Relaxed structures: Bi2S3

A second layer was laid on a sheet of Bi2S3, in different stackings. The atoms and the in-plane lattice relaxed, and the threefold axis kept the layers from sliding.

A sheet of Bi2S3, two layers, parallel, S over Bi, relaxed in PBE+D3(BJ) (Quantum ESPRESSO):
10
Lattice="-2.0013 -3.4663 0 4.0025 0 0 0 0 29.27" pbc="T T F"
S 0 -2.311 6.65
Bi 2.001 -1.155 8.102
S 0 0 9.963
Bi 0 -2.311 11.818
S 2.001 -1.155 13.263
S 0 -2.311 16.007
Bi 2.001 -1.155 17.452
S 0 0 19.307
Bi 0 -2.311 21.168
S 2.001 -1.155 22.62
